Relaxed structures: YAlO3

In YAlO3 at 2.5 GPa, every O atom was replaced by S or Se. Each began in the structure of YAlO3, and the atoms and the lattice relaxed at 2.5 GPa within its symmetry.

YAlO3 (Pm-3m), at 2.5 GPa, relaxed in PBEsol (GPAW):
{"group": "Pm-3m", "cell": {"a": 3.669}, "sites": [["Al", "1a", 0, 0, 0], ["O", "3d", 0, 0, 0.5], ["Y", "1b", 0.5, 0.5, 0.5]]}

YAlO3 (Pm-3m), at 2.5 GPa, relaxed in PBE (Quantum ESPRESSO):
{"group": "Pm-3m", "cell": {"a": 3.702}, "sites": [["Al", "1a", 0, 0, 0], ["O", "3d", 0, 0, 0.5], ["Y", "1b", 0.5, 0.5, 0.5]]}

YAlS3 (Pm-3m), at 2.5 GPa, relaxed in PBEsol (GPAW):
{"group": "Pm-3m", "cell": {"a": 4.54}, "sites": [["Al", "1a", 0, 0, 0], ["S", "3d", 0, 0, 0.5], ["Y", "1b", 0.5, 0.5, 0.5]]}

YAlSe3 (Pm-3m), at 2.5 GPa, relaxed in PBEsol (GPAW):
{"group": "Pm-3m", "cell": {"a": 4.787}, "sites": [["Al", "1a", 0, 0, 0], ["Se", "3d", 0, 0, 0.5], ["Y", "1b", 0.5, 0.5, 0.5]]}

YAlSe3 (Pm-3m), at 2.5 GPa, relaxed in PBE (Quantum ESPRESSO):
{"group": "Pm-3m", "cell": {"a": 4.839}, "sites": [["Al", "1a", 0, 0, 0], ["Se", "3d", 0, 0, 0.5], ["Y", "1b", 0.5, 0.5, 0.5]]}

YAlSe3 (Pm-3m), at 2.5 GPa, relaxed in r2SCAN (VASP):
{"group": "Pm-3m", "cell": {"a": 4.817}, "sites": [["Al", "1a", 0, 0, 0], ["Se", "3d", 0, 0, 0.5], ["Y", "1b", 0.5, 0.5, 0.5]]}
